Relaxed structures: InGaBi2

In InGaBi2, every In atom was replaced by Al, Au or Tl. Each began in the structure of InGaBi2, and the atoms and the lattice relaxed within its symmetry.

TlGaBi2 (P3m1), held on the lattice of InGaBi2, relaxed in PBE (VASP):
{"group": "P3m1", "cell": {"a": 4.691, "c": 7.732}, "sites": [["Bi", "1a", 0, 0, 0.3556], ["Bi", "1b", "1/3", "2/3", 0.8917], ["Ga", "1a", 0, 0, 0.9972], ["Tl", "1b", "1/3", "2/3", 0.5055]]}
